Computed properties of ZnGa2SeTe3 (C2)

This crystal was built from ZnAl2SeTe3 (P1) by replacing Al by Ga, then rearranging the Se and Te atoms into a pattern of space group C2.

HSE06: hybrid DFT (VASP), gave the structure
r2SCAN: meta-GGA DFT (VASP), relaxed for itself
PET-OMAD-S: machine-learned potential, relaxed for itself

Computing times, on virtual CPUs of a shared Intel Xeon server
Method | k-points | One run
HSE06 (VASP) | 2×2×2 | not given
r2SCAN (VASP) | 4×4×3 | not given
GLLB-SC (GPAW) | 4×4×3 | 3.3 min on 2 CPUs
M08-HX (VASP) | 2×2×2 | not given
PET-OMAD-S | n/a | under 1 s on 1 CPU
One run is the wall time to compute the 14-atom cell from scratch, at fixed geometry with those k-points, plus any analysis of its bands, orbitals and charges, which differs between methods. Semilocal runs correct the energies, forces and stresses of HSE06 (VASP) for a coarse k-mesh, and a single run's time leaves them out.

Spin-orbit coupling is left out of the properties listed below, though the crystal holds Te. The HSE06 k-mesh is coarse, which can put its gap about 0.05 eV off.

The crystal is monoclinic (C2). Its primitive cell in extended XYZ format, in Å:
14
Lattice="3.0337 -2.948 -5.8075 -3.0464 2.96 -5.7947 5.7683 6.0006 -0.0001" pbc="T T T"
Ga 2.982 -0.097 -3.089
Ga 2.826 5.857 -2.959
Ga -0.228 5.793 -5.841
Ga 0.106 -0.073 -5.848
Zn -2.975 2.919 -5.831
Zn 2.852 2.801 -5.838
Se 1.453 1.437 -10.172
Se 1.462 1.332 -4.371
Te 4.464 4.309 -4.314
Te 4.223 7.285 -7.386
Te 4.292 1.259 -7.463
Te 1.662 -1.444 -7.463
Te 1.419 4.439 -7.385
Te 4.219 4.46 -10.115

Property | HSE06 | r2SCAN | PET-OMAD-S
Band gap (eV) | 1.86 | 1.40 | n/a
Formation energy (eV/atom) | −0.556 | −0.533 | −0.395
Volume per atom (Å³) | 29.24 | 29.13 | 28.07
Bulk modulus (GPa) | n/a | n/a | 34

In HSE06 the gap is direct in this ordered cell; the valence edge is mainly Te p. M08-HX typically makes a semiconductor's gap 2.1 eV too wide. The hybrid M08-HX in the program VASP disagrees on the band gap, giving 4.38 eV. rMGGAC in the program VASP has no result, as it failed a test of convergence.

At 0 K, PET-OMAD-S finds no imaginary vibration at the zone centre.